CdSnHg2S4 (Pmmm)

The starting structure is that of CdS (Fm-3m), with 1/2 of the Cd replaced by Hg and 1/4 of the Cd replaced by Sn in one ordered arrangement.

Method
Structure relaxed by r2SCAN in the program VASP. Relaxed separately: PBEsol (VASP) and the machine-learned potential PET-MAD-S 1.6.

Computing times, on virtual CPUs of a shared server
Method | k-points | One run
r2SCAN (VASP) | 10×7×5 | not given
r2SCAN (GPAW) | 10×7×5 | 4.6 min on 8 CPUs
PBEsol (VASP) | 10×7×5 | not given
r2SCAN+rVV10 (VASP) | 10×7×5 | not given
PET-MAD-S 1.6 | n/a | under 1 s on 1 CPU
One run is the wall time to compute the 8-atom cell from scratch, at fixed geometry with those k-points, plus any analysis of its bands, orbitals and charges, which differs between methods.

A machine-learned potential finds that this structure, once disturbed, distorts and gains at least 27 meV per atom. The density of states is a broadened average over interpolated bands, and can be 20% or more from the value at the Fermi level itself. The formation energy's elemental references include the S8 molecule.

Structure
The crystal is orthorhombic (Pmmm). Its primitive cell in POSCAR format:
CdSnHg2S4
1.0
3.9454 0 0
0 5.5675 0
0 0 7.8671
S Cd Sn Hg
4 1 1 2
Direct
0 0.5 0
0.5 0 0.7575
0 0.5 0.5
0.5 0 0.2425
0 0 0
0 0 0.5
0.5 0.5 0.7549
0.5 0.5 0.2451

Properties
Method | Formation energy (eV/atom) | Volume per atom (Å³) | Bulk modulus (GPa) | Density of states at E_F (states/eV per atom)
r2SCAN | −0.319 | 21.60 | n/a | 0.17
PBEsol | −0.294 | 20.89 | n/a | 0.18
PET-MAD-S 1.6 | −0.351 | 21.61 | 68 | n/a

It has no band gap in r2SCAN, and the states at the Fermi level are mainly S p and Sn s. In GPAW, r2SCAN gives a formation energy of −0.364 eV/atom.

Stability
At 0 K, PET-MAD-S 1.6 finds it unstable, with imaginary vibration at the zone centre (down to 75i cm⁻¹).